Crystal record: Hf2Zr6ON (Fm-3m)

This crystal was modelled from HfZr3O (Pm-3m) by replacing 50% of the O by N in an ordered pattern.

How was it computed?
We optimised the atoms and lattice with plane-wave r2SCAN in VASP, keeping the symmetry. For comparison we relaxed it with the hybrid HSE06 (VASP), PBEsol (VASP) and the machine-learned potential MACE-MPA-0.

Computing times, on virtual CPUs of a shared Intel Xeon server
Method | k-points | One run
r2SCAN (VASP) | 7×7×7 | 2.9 min on 2 CPUs
PBEsol (VASP) | 7×7×7 | 1.8 min on 1 CPU
SCAN (VASP) | 7×7×7 | 2.5 min on 6 CPUs
HSE12 (VASP) | 6×6×6 | 29 min on 16 CPUs
HSE06 (VASP) | 6×6×6 | 29 min on 16 CPUs
MACE-MPA-0 | n/a | under 1 s on 1 CPU
One run is the wall time to compute the 10-atom cell from scratch, at fixed geometry with those k-points, plus any analysis of its bands, orbitals and charges, which differs between methods. HSE12 (VASP) takes its exact exchange from every second k-point along each axis. HSE06 (VASP) takes its exact exchange from every second k-point along each axis.

HSE06 tends to make a metal's bands too wide and its moments too large, so a GGA is often nearer to measurement. The density of states is a broadened average over interpolated bands, and can be 20% or more from the value at the Fermi level itself. The k-mesh alone can make changes of about 3% in the density of states, so its trend here is hardly resolved.

Where are the atoms?
{"space_group": "Fm-3m (No. 225)", "abc_angstrom": [9.084, 9.084, 9.084], "angles": [90, 90, 90], "sites": [["N", "4b", 0, 0, 0.5], ["O", "4a", 0, 0, 0], ["Zr", "24e", 0, 0, 0.2515], ["Hf", "8c", 0.25, 0.25, 0.25]]}

What does the calculation predict?
Property | r2SCAN | HSE06 | PBEsol | MACE-MPA-0
Formation energy (eV/atom) | −1.017 | −0.962 | −1.007 | −0.910
Volume per atom (Å³) | 18.74 | 18.62 | 18.14 | 18.93
Bulk modulus (GPa) | 138 | n/a | 144 | 119
Density of states within 0.4 eV of E_F (states/eV per atom) | 0.76 | 0.61 | 0.80 | n/a
Shear modulus (GPa) | 76 | n/a | 77 | 51
Debye temperature from elasticity (K) | 377 | n/a | 379 | 313

It has no band gap in r2SCAN, and the states at the Fermi level are mainly Zr d and Hf d. It has none in HSE12 or HSE06 either.

What is known of its stability?
At 0 K, PBEsol finds no imaginary vibration at the zone centre. Its r2SCAN energy of mixing from HfZr3O and HfZr3N in the Pm-3m structure is −11 meV/atom.